Relaxed structures: Li3MgIn4

In Li3MgIn4, every In atom was replaced by Al, Ga, Cd or Tl. Each began in the structure of Li3MgIn4, and the atoms and the lattice relaxed within its symmetry.

Li3MgIn4 (P-4m2), unstable to distortion according to a learned potential, relaxed in PBEsol (VASP):
{"group": "P-4m2", "cell": {"a": 5.145, "c": 6.286}, "sites": [["In", "1a", 0, 0, 0], ["In", "1c", 0.5, 0.5, 0.5], ["In", "2g", 0, 0.5, 0.2509], ["Li", "1d", 0, 0, 0.5], ["Li", "2g", 0, 0.5, 0.7446], ["Mg", "1b", 0.5, 0.5, 0]]}

Li3MgAl4 (P-4m2), relaxed in PBEsol (VASP):
{"group": "P-4m2", "cell": {"a": 4.271, "c": 7.362}, "sites": [["Al", "1a", 0, 0, 0], ["Al", "1c", 0.5, 0.5, 0.5], ["Al", "2g", 0, 0.5, 0.2592], ["Li", "1d", 0, 0, 0.5], ["Li", "2g", 0, 0.5, 0.7397], ["Mg", "1b", 0.5, 0.5, 0]]}

Li3MgGa4 (P-4m2), unstable to distortion according to a learned potential, relaxed in PBEsol (VASP):
{"group": "P-4m2", "cell": {"a": 4.651, "c": 5.955}, "sites": [["Ga", "1a", 0, 0, 0], ["Ga", "1c", 0.5, 0.5, 0.5], ["Ga", "2g", 0, 0.5, 0.2532], ["Li", "1d", 0, 0, 0.5], ["Li", "2g", 0, 0.5, 0.7376], ["Mg", "1b", 0.5, 0.5, 0]]}

Li3MgCd4 (P-4m2), relaxed in PBEsol (VASP):
{"group": "P-4m2", "cell": {"a": 4.647, "c": 6.845}, "sites": [["Cd", "1a", 0, 0, 0], ["Cd", "1c", 0.5, 0.5, 0.5], ["Cd", "2g", 0, 0.5, 0.2587], ["Li", "1d", 0, 0, 0.5], ["Li", "2g", 0, 0.5, 0.7367], ["Mg", "1b", 0.5, 0.5, 0]]}

Li3MgTl4 (P-4m2), unstable to distortion according to a learned potential, relaxed in PBEsol (VASP):
{"group": "P-4m2", "cell": {"a": 5.426, "c": 6.128}, "sites": [["Li", "1d", 0, 0, 0.5], ["Li", "2g", 0, 0.5, 0.7415], ["Mg", "1b", 0.5, 0.5, 0], ["Tl", "1a", 0, 0, 0], ["Tl", "1c", 0.5, 0.5, 0.5], ["Tl", "2g", 0, 0.5, 0.2452]]}

Li3MgAl4 (P-4m2), held on the lattice of Li3MgIn4, relaxed in r2SCAN (VASP):
{"group": "P-4m2", "cell": {"a": 5.154, "c": 6.352}, "sites": [["Al", "1a", 0, 0, 0], ["Al", "1c", 0.5, 0.5, 0.5], ["Al", "2g", 0, 0.5, 0.2465], ["Li", "1d", 0, 0, 0.5], ["Li", "2g", 0, 0.5, 0.7437], ["Mg", "1b", 0.5, 0.5, 0]]}

Li3MgAl4 (P-4m2), held on the lattice of Li3MgIn4, relaxed in PBEsol (VASP):
{"group": "P-4m2", "cell": {"a": 5.145, "c": 6.285}, "sites": [["Al", "1a", 0, 0, 0], ["Al", "1c", 0.5, 0.5, 0.5], ["Al", "2g", 0, 0.5, 0.2471], ["Li", "1d", 0, 0, 0.5], ["Li", "2g", 0, 0.5, 0.7429], ["Mg", "1b", 0.5, 0.5, 0]]}
